Tetragonal ScTaMn2 from first principles

ScTaMn2 was built from ScTaCo2 (P4/mmm; itself made from TiFe by substitution) by replacing Co by Mn.

Structure relaxed by PBE in our DFT code. Also run on that structure: LAK (VASP). Relaxed separately: the machine-learned potential PET-OMat-S.

Computing times, on virtual CPUs of a shared Intel Xeon (Granite Rapids) server
Method | k-points | One run
PBE (our DFT code) | 12×12×6 | 2 min on 1 CPU
LAK (VASP) | 12×12×6 | not given
PET-OMat-S | n/a | under 1 s on 1 CPU
One run is the wall time to compute the 4-atom cell from scratch, at fixed geometry with those k-points, plus any analysis of its bands, orbitals and charges, which differs between methods.

The density of states is a broadened average over interpolated bands, and can be 20% or more from the value at the Fermi level itself. The formation energy's elemental references include antiferromagnetic fcc Mn. The Fermi velocity is from interpolated bands, which at times puts it 10 to 20% too low. Bulk ScTaMn2 was computed with parallel spins. At its relaxed geometry under PBE, the lower of two antiparallel starts ends within 15 meV per magnetic atom, so the true order is left open.

{"space_group": "P4/mmm (No. 123)", "abc_angstrom": [3.106, 3.106, 6.317], "angles": [90, 90, 90], "sites": [["Sc", "1a", 0, 0, 0], ["Mn", "2h", 0.5, 0.5, 0.2737], ["Ta", "1b", 0, 0, 0.5]]}

Formation energy (eV/atom): PBE gives −0.074, PET-OMat-S gives −0.100
Spin moment per atom (μB): PBE gives 0.39, LAK gives 0.89
Volume per atom (Å³): PBE gives 15.24, PET-OMat-S gives 15.21
Bulk modulus (GPa): PET-OMat-S gives 124
Density of states at E_F (states/eV per atom): PBE gives 1.08, LAK gives 1.05
Highest phonon at Γ (cm⁻¹): PBE gives 244, PET-OMat-S gives 241
Mean Fermi velocity (10⁵ m/s): PBE gives 3.0, LAK gives 3.4

It has no band gap in PBE, and the states at the Fermi level are mainly Mn d.

At 0 K, PBE finds no imaginary vibration at the zone centre.